Relaxed structures: ZnSnSb2

In ZnSnSb2, one Sn atom in 8 was replaced by Si, V or Nb. All runs used one cell of 32 atoms, in which the atoms and the lattice relaxed.

ZnSnSb2 (I-42d), relaxed in r2SCAN+D3(BJ) (doubtful: the k-mesh, or the interpolation on it, may be too coarse):
{"group": "I-42d", "cell": {"a": 6.327, "c": 12.422}, "sites": [["Sb", "8d", 0.225, 0.75, 0.125], ["Sn", "4b", 0, 0, 0.5], ["Zn", "4a", 0, 0, 0]]}

Si substituting for Sn in ZnSnSb2 (I-42d), 1 in 8, relaxed in r2SCAN (doubtful: the k-mesh, or the interpolation on it, may be too coarse):
{"group": "I-4", "cell": {"a": 8.952, "c": 24.829}, "sites": [["Sb", "8g", 0.0118, 0.2534, 0.6927], ["Sb", "8g", 0.0125, 0.2374, 0.1871], ["Sb", "8g", 0.0127, 0.7418, 0.4348], ["Sb", "8g", 0.0128, 0.7351, 0.9386], ["Si", "2d", 0, 0.5, 0.75], ["Sn", "2a", 0, 0, 0], ["Sn", "2b", 0, 0, 0.5], ["Sn", "2c", 0, 0.5, 0.25], ["Sn", "8g", 0.2463, 0.2537, 0.8737], ["Zn", "4e", 0, 0, 0.2496], ["Zn", "4f", 0, 0.5, 0.0035], ["Zn", "8g", 0.2451, 0.2541, 0.6267]]}

Si substituting for Sn in ZnSnSb2 (I-42d), 1 in 8, relaxed in PBEsol (doubtful: the k-mesh, or the interpolation on it, may be too coarse):
{"group": "I-4", "cell": {"a": 8.949, "c": 24.524}, "sites": [["Sb", "8g", 0.012, 0.2525, 0.6926], ["Sb", "8g", 0.0135, 0.7342, 0.9386], ["Sb", "8g", 0.0138, 0.2364, 0.1872], ["Sb", "8g", 0.0139, 0.7407, 0.4349], ["Si", "2d", 0, 0.5, 0.75], ["Sn", "2a", 0, 0, 0], ["Sn", "2b", 0, 0, 0.5], ["Sn", "2c", 0, 0.5, 0.25], ["Sn", "8g", 0.2466, 0.253, 0.8738], ["Zn", "4e", 0, 0, 0.2499], ["Zn", "4f", 0, 0.5, 0.0035], ["Zn", "8g", 0.2446, 0.2541, 0.6267]]}

Si substituting for Sn in ZnSnSb2 (I-42d), 1 in 8, relaxed in r2SCAN+D3(BJ) (doubtful: the k-mesh, or the interpolation on it, may be too coarse):
{"group": "I-4", "cell": {"a": 8.902, "c": 24.674}, "sites": [["Sb", "8g", 0.012, 0.2531, 0.6927], ["Sb", "8g", 0.0128, 0.2371, 0.1872], ["Sb", "8g", 0.013, 0.7416, 0.4348], ["Sb", "8g", 0.0131, 0.7347, 0.9386], ["Si", "2d", 0, 0.5, 0.75], ["Sn", "2a", 0, 0, 0], ["Sn", "2b", 0, 0, 0.5], ["Sn", "2c", 0, 0.5, 0.25], ["Sn", "8g", 0.2462, 0.2537, 0.8737], ["Zn", "4e", 0, 0, 0.2498], ["Zn", "4f", 0, 0.5, 0.0037], ["Zn", "8g", 0.2449, 0.2542, 0.6267]]}

V substituting for Sn in ZnSnSb2 (I-42d), 1 in 8, spin-polarized, relaxed in r2SCAN (doubtful: the k-mesh, or the interpolation on it, may be too coarse):
{"group": "I-4", "cell": {"a": 8.932, "c": 25.039}, "sites": [["Sb", "8g", 0.0106, 0.2486, 0.6912], ["Sb", "8g", 0.013, 0.7377, 0.9367], ["Sb", "8g", 0.0132, 0.7368, 0.4373], ["Sb", "8g", 0.0137, 0.2359, 0.1875], ["Sn", "2a", 0, 0, 0], ["Sn", "2b", 0, 0, 0.5], ["Sn", "2c", 0, 0.5, 0.25], ["Sn", "8g", 0.2473, 0.751, 0.6261], ["V", "2d", 0, 0.5, 0.75], ["Zn", "4e", 0, 0, 0.2529], ["Zn", "4f", 0, 0.5, 0.5006], ["Zn", "8g", 0.2442, 0.2478, 0.6264]]}

V substituting for Sn in ZnSnSb2 (I-42d), 1 in 8, spin-polarized, relaxed in PBEsol (doubtful: the k-mesh, or the interpolation on it, may be too coarse):
{"group": "I-4", "cell": {"a": 8.893, "c": 24.749}, "sites": [["Sb", "8g", 0.0114, 0.2527, 0.6926], ["Sb", "8g", 0.0134, 0.7371, 0.4365], ["Sb", "8g", 0.0144, 0.7359, 0.9371], ["Sb", "8g", 0.0152, 0.2348, 0.1877], ["Sn", "2a", 0, 0, 0], ["Sn", "2b", 0, 0, 0.5], ["Sn", "2c", 0, 0.5, 0.25], ["Sn", "8g", 0.2476, 0.7491, 0.6265], ["V", "2d", 0, 0.5, 0.75], ["Zn", "4e", 0, 0, 0.2525], ["Zn", "4f", 0, 0.5, 0.0003], ["Zn", "8g", 0.2439, 0.2486, 0.6264]]}

V substituting for Sn in ZnSnSb2 (I-42d), 1 in 8, spin-polarized, relaxed in r2SCAN+D3(BJ) (doubtful: the k-mesh, or the interpolation on it, may be too coarse):
{"group": "I-4", "cell": {"a": 8.881, "c": 24.885}, "sites": [["Sb", "8g", 0.0109, 0.2485, 0.6913], ["Sb", "8g", 0.0133, 0.7375, 0.9367], ["Sb", "8g", 0.0134, 0.7365, 0.4373], ["Sb", "8g", 0.0139, 0.2356, 0.1875], ["Sn", "2a", 0, 0, 0], ["Sn", "2b", 0, 0, 0.5], ["Sn", "2c", 0, 0.5, 0.25], ["Sn", "8g", 0.2472, 0.7511, 0.6262], ["V", "2d", 0, 0.5, 0.75], ["Zn", "4e", 0, 0, 0.2528], ["Zn", "4f", 0, 0.5, 0.5007], ["Zn", "8g", 0.2442, 0.2478, 0.6264]]}

Nb substituting for Sn in ZnSnSb2 (I-42d), 1 in 8, spin-polarized, relaxed in r2SCAN (doubtful: the k-mesh, or the interpolation on it, may be too coarse):
{"group": "I-4", "cell": {"a": 8.964, "c": 25.048}, "sites": [["Nb", "2d", 0, 0.5, 0.75], ["Sb", "8g", 0.01, 0.2475, 0.6892], ["Sb", "8g", 0.0124, 0.7378, 0.9372], ["Sb", "8g", 0.0128, 0.7369, 0.4377], ["Sb", "8g", 0.0146, 0.2371, 0.1879], ["Sn", "2a", 0, 0, 0], ["Sn", "2b", 0, 0, 0.5], ["Sn", "2c", 0, 0.5, 0.25], ["Sn", "8g", 0.2487, 0.7492, 0.1254], ["Zn", "4e", 0, 0, 0.2511], ["Zn", "4f", 0, 0.5, 0.5007], ["Zn", "8g", 0.2478, 0.2485, 0.6251]]}

Nb substituting for Sn in ZnSnSb2 (I-42d), 1 in 8, spin-polarized, relaxed in PBEsol (doubtful: the k-mesh, or the interpolation on it, may be too coarse):
{"group": "I-4", "cell": {"a": 8.933, "c": 24.771}, "sites": [["Nb", "2d", 0, 0.5, 0.75], ["Sb", "8g", 0.011, 0.2483, 0.6905], ["Sb", "8g", 0.0136, 0.7364, 0.4374], ["Sb", "8g", 0.0137, 0.7364, 0.9372], ["Sb", "8g", 0.0161, 0.2362, 0.1879], ["Sn", "2a", 0, 0, 0], ["Sn", "2b", 0, 0, 0.5], ["Sn", "2c", 0, 0.5, 0.25], ["Sn", "8g", 0.249, 0.75, 0.1257], ["Zn", "4e", 0, 0, 0.2508], ["Zn", "4f", 0, 0.5, 0.5004], ["Zn", "8g", 0.2469, 0.2487, 0.6252]]}

Nb substituting for Sn in ZnSnSb2 (I-42d), 1 in 8, spin-polarized, relaxed in r2SCAN+D3(BJ) (doubtful: the k-mesh, or the interpolation on it, may be too coarse):
{"group": "I-4", "cell": {"a": 8.915, "c": 24.886}, "sites": [["Nb", "2d", 0, 0.5, 0.75], ["Sb", "8g", 0.01, 0.247, 0.6891], ["Sb", "8g", 0.0126, 0.7376, 0.9371], ["Sb", "8g", 0.0131, 0.7365, 0.4377], ["Sb", "8g", 0.0151, 0.2368, 0.188], ["Sn", "2a", 0, 0, 0], ["Sn", "2b", 0, 0, 0.5], ["Sn", "2c", 0, 0.5, 0.25], ["Sn", "8g", 0.2484, 0.7491, 0.1254], ["Zn", "4e", 0, 0, 0.2512], ["Zn", "4f", 0, 0.5, 0.5008], ["Zn", "8g", 0.2478, 0.2484, 0.6251]]}
